Relaxed structures: GeO2

In GeO2, one Ge atom in 9 was replaced by Mo or Cd. All runs used one cell of 27 atoms, in which the atoms and the lattice relaxed.

Mo substituting for Ge in GeO2 (P3121), 1 in 9, spin-polarized, relaxed in r2SCAN:
27
Lattice="4.9407 0.1163 5.724 -2.4165 4.3704 5.7657 -2.5911 -4.4356 5.74" pbc="T T T"
Ge -1.181 1.887 3.938
O 0.536 1.819 4.309
O 0.503 -1.727 5.19
O -1.893 2.441 5.433
Ge -1.157 -2.016 5.626
O -1.899 -0.505 6.074
O 3.185 -0.342 6.292
O -1.316 -2.992 7.079
O 1.186 1.377 7.117
Ge 2.203 0.072 7.679
Mo -2.729 -0.17 7.754
O 1.133 -1.197 8.222
O -1.238 3.215 8.217
O 0.669 -3.887 8.967
O -1.544 0.516 9.046
O 3.236 0.459 9.042
Ge 1.287 -2.36 9.522
Ge -1.024 2.102 9.548
O 2.952 -2.635 9.996
O 0.637 1.958 10.038
O 0.445 -1.806 10.962
Ge -1.216 -2.007 11.467
Ge 1.349 2.458 11.561
O -1.821 -0.45 11.98
O 1.039 1.347 12.86
Ge -2.754 0.029 13.381
O 0.89 -1.24 14.15

Mo substituting for Ge in GeO2 (P3121), 1 in 9, spin-polarized, relaxed in PBEsol:
27
Lattice="4.9451 0.1775 5.7234 -2.3966 4.2832 5.7946 -2.6925 -4.4263 5.7773" pbc="T T T"
Ge -1.169 1.816 3.95
O 0.558 1.755 4.33
O 0.442 -1.691 5.198
O -1.9 2.43 5.419
Ge -1.223 -1.999 5.632
O -2.024 -0.486 6.053
O 3.106 -0.291 6.259
O -1.389 -2.863 7.177
O 1.182 1.435 7.192
Ge 2.181 0.08 7.709
Mo -2.748 -0.286 7.791
O 1.08 -1.18 8.245
O -1.248 3.184 8.242
O 0.609 -3.882 9.019
O -1.557 0.441 9.032
O 3.259 0.429 9.063
Ge 1.208 -2.332 9.573
Ge -1.055 2.045 9.574
O 2.879 -2.641 10.051
O 0.607 1.842 10.094
O 0.354 -1.76 11.012
Ge -1.313 -2 11.522
Ge 1.352 2.422 11.587
O -1.952 -0.428 12
O 1.136 1.393 12.989
Ge -2.839 0.007 13.464
O 0.846 -1.242 14.163

Mo substituting for Ge in GeO2 (P3121), 1 in 9, spin-polarized, relaxed in HSE06:
27
Lattice="5.0507 0.0577 5.7706 -2.4646 4.4744 5.7608 -2.5649 -4.5331 5.7616" pbc="T T T"
Ge -1.183 1.958 3.953
O 0.507 1.816 4.386
O 0.496 -1.792 5.192
O -1.977 2.466 5.42
Ge -1.149 -2.108 5.662
O -1.873 -0.615 6.169
O 3.303 -0.444 6.381
O -1.229 -3.181 7.038
O 1.294 1.325 7.132
Ge 2.308 0.04 7.731
Mo -2.768 -0.088 7.752
O 1.256 -1.228 8.3
O -1.193 3.305 8.257
O 0.779 -3.943 8.951
O -1.577 0.614 9.023
O 3.314 0.496 9.082
Ge 1.379 -2.432 9.559
Ge -1.037 2.172 9.57
O 3.031 -2.707 10.063
O 0.612 2.022 10.087
O 0.49 -1.926 10.98
Ge -1.153 -2.13 11.524
Ge 1.376 2.469 11.591
O -1.737 -0.575 12.05
O 1.092 1.303 12.846
Ge -2.691 -0.001 13.393
O 1.092 -1.304 14.251

Cd substituting for Ge in GeO2 (P3121), 1 in 9, spin-polarized, relaxed in r2SCAN:
27
Lattice="4.9526 -0.046 5.6444 -2.4326 4.4825 5.57 -2.4776 -4.6559 5.6847" pbc="T T T"
Ge -1.129 1.777 3.894
O 0.558 1.58 4.316
O 0.629 -1.966 5.136
O -1.868 2.527 5.305
Ge -1.027 -2.221 5.581
O -1.709 -0.634 6.037
O 3.276 -0.34 6.211
O -1.191 -3.322 6.918
O 1.247 1.28 7.068
Ge 2.233 -0.066 7.6
Cd -3.225 -0.064 7.712
O -1.264 3.305 8.026
O 1.145 -1.363 8.061
O -1.434 0.468 8.706
O 0.885 -4.124 8.759
O 3.128 0.174 9.105
Ge -0.969 2.058 9.223
Ge 1.391 -2.555 9.32
O 0.709 2.071 9.708
O 3.059 -2.847 9.812
O 0.57 -2.057 10.784
Ge -1.057 -2.353 11.342
Ge 1.362 2.547 11.264
O -1.667 -0.769 11.749
O 0.84 1.516 12.548
Ge -2.641 -0.165 13.067
O 1.173 -2.012 13.769

Cd substituting for Ge in GeO2 (P3121), 1 in 9, spin-polarized, relaxed in PBEsol:
27
Lattice="4.994 -0.0023 5.6735 -2.3989 4.44 5.5856 -2.5005 -4.6175 5.6801" pbc="T T T"
Ge -1.11 1.745 3.905
O 0.588 1.552 4.324
O 0.614 -1.941 5.161
O -1.85 2.52 5.309
Ge -1.075 -2.139 5.606
O -1.712 -0.552 6.021
O 3.263 -0.271 6.177
O -1.219 -3.228 6.982
O 1.265 1.34 7.123
Cd -3.133 -0.123 7.635
Ge 2.269 -0.026 7.618
O -1.216 3.277 8.034
O 1.188 -1.345 8.064
O 0.911 -4.104 8.777
O -1.405 0.442 8.755
O 3.209 0.174 9.112
Ge 1.435 -2.531 9.349
Ge -0.933 2.051 9.265
O 0.753 2.012 9.764
O 3.089 -2.845 9.879
O 0.582 -1.998 10.798
Ge -1.056 -2.302 11.343
Ge 1.411 2.553 11.306
O -1.679 -0.701 11.712
O 0.963 1.587 12.679
Ge -2.613 -0.126 13.088
O 1.185 -1.976 13.779
